Relaxed structures: Cd2STe

In Cd2STe, every Cd atom was replaced by Mg or Hg. Each began in the structure of Cd2STe, and the atoms and the lattice relaxed within its symmetry.

Cd2STe (P3m1), relaxed in r2SCAN (our DFT code):
{"group": "P3m1", "cell": {"a": 4.393, "c": 7.204}, "sites": [["Cd", "1a", 0, 0, 0.0004], ["Cd", "1b", "1/3", "2/3", 0.4485], ["S", "1b", "1/3", "2/3", 0.0958], ["Te", "1a", 0, 0, 0.6062]]}

Cd2STe (P3m1), relaxed in WC (GPAW):
{"group": "P3m1", "cell": {"a": 4.341, "c": 7.131}, "sites": [["Cd", "1a", 0, 0, 0.0004], ["Cd", "1b", "1/3", "2/3", 0.4483], ["S", "1b", "1/3", "2/3", 0.0956], ["Te", "1a", 0, 0, 0.6067]]}

Cd2STe (P3m1), relaxed in BEEF-vdW (VASP):
{"group": "P3m1", "cell": {"a": 4.469, "c": 7.343}, "sites": [["Cd", "1a", 0, 0, 0.9991], ["Cd", "1b", "1/3", "2/3", 0.4489], ["S", "1b", "1/3", "2/3", 0.0969], ["Te", "1a", 0, 0, 0.6061]]}

Cd2STe (P3m1), relaxed in AM05 (SIESTA):
{"group": "P3m1", "cell": {"a": 4.374, "c": 7.192}, "sites": [["Cd", "1a", 0, 0, 0.0006], ["Cd", "1b", "1/3", "2/3", 0.4476], ["S", "1b", "1/3", "2/3", 0.0961], ["Te", "1a", 0, 0, 0.6067]]}

Mg2STe (P3m1), relaxed in BEEF-vdW (VASP):
{"group": "P3m1", "cell": {"a": 4.323, "c": 7.061}, "sites": [["Mg", "1a", 0, 0, 0.0063], ["Mg", "1b", "1/3", "2/3", 0.444], ["S", "1b", "1/3", "2/3", 0.0953], ["Te", "1a", 0, 0, 0.6054]]}

Mg2STe (P3m1), relaxed in AM05 (SIESTA):
{"group": "P3m1", "cell": {"a": 4.333, "c": 6.986}, "sites": [["Mg", "1a", 0, 0, 0.0091], ["Mg", "1b", "1/3", "2/3", 0.4452], ["S", "1b", "1/3", "2/3", 0.0925], ["Te", "1a", 0, 0, 0.6043]]}

Hg2STe (P3m1), relaxed in r2SCAN (our DFT code):
{"group": "P3m1", "cell": {"a": 4.417, "c": 7.264}, "sites": [["Hg", "1a", 0, 0, 0.9969], ["Hg", "1b", "1/3", "2/3", 0.4494], ["S", "1b", "1/3", "2/3", 0.0982], ["Te", "1a", 0, 0, 0.6066]]}

Hg2STe (P3m1), relaxed in WC (GPAW):
{"group": "P3m1", "cell": {"a": 4.388, "c": 7.212}, "sites": [["Hg", "1a", 0, 0, 0.9972], ["Hg", "1b", "1/3", "2/3", 0.4499], ["S", "1b", "1/3", "2/3", 0.0973], ["Te", "1a", 0, 0, 0.6065]]}

Hg2STe (P3m1), relaxed in BEEF-vdW (VASP):
{"group": "P3m1", "cell": {"a": 4.528, "c": 7.442}, "sites": [["Hg", "1a", 0, 0, 0.9959], ["Hg", "1b", "1/3", "2/3", 0.4499], ["S", "1b", "1/3", "2/3", 0.099], ["Te", "1a", 0, 0, 0.6062]]}

Hg2STe (P3m1), relaxed in AM05 (SIESTA):
{"group": "P3m1", "cell": {"a": 4.424, "c": 7.208}, "sites": [["Hg", "1a", 0, 0, 0.9999], ["Hg", "1b", "1/3", "2/3", 0.4501], ["S", "1b", "1/3", "2/3", 0.0959], ["Te", "1a", 0, 0, 0.6051]]}

Hg2STe (P3m1), held on the lattice of Cd2STe, relaxed in r2SCAN (our DFT code):
{"group": "P3m1", "cell": {"a": 4.393, "c": 7.204}, "sites": [["Hg", "1a", 0, 0, 0.9979], ["Hg", "1b", "1/3", "2/3", 0.4493], ["S", "1b", "1/3", "2/3", 0.0971], ["Te", "1a", 0, 0, 0.6068]]}

Hg2STe (P3m1), held on the lattice of Cd2STe, relaxed in WC (GPAW):
{"group": "P3m1", "cell": {"a": 4.341, "c": 7.131}, "sites": [["Hg", "1a", 0, 0, 0.9986], ["Hg", "1b", "1/3", "2/3", 0.4491], ["S", "1b", "1/3", "2/3", 0.0959], ["Te", "1a", 0, 0, 0.6074]]}

Hg2STe (P3m1), held on the lattice of Cd2STe, relaxed in BEEF-vdW (VASP):
{"group": "P3m1", "cell": {"a": 4.469, "c": 7.343}, "sites": [["Hg", "1a", 0, 0, 0.9972], ["Hg", "1b", "1/3", "2/3", 0.4493], ["S", "1b", "1/3", "2/3", 0.0974], ["Te", "1a", 0, 0, 0.6072]]}

Hg2STe (P3m1), held on the lattice of Cd2STe, relaxed in AM05 (SIESTA):
{"group": "P3m1", "cell": {"a": 4.374, "c": 7.192}, "sites": [["Hg", "1a", 0, 0, 0.9997], ["Hg", "1b", "1/3", "2/3", 0.4485], ["S", "1b", "1/3", "2/3", 0.096], ["Te", "1a", 0, 0, 0.6069]]}
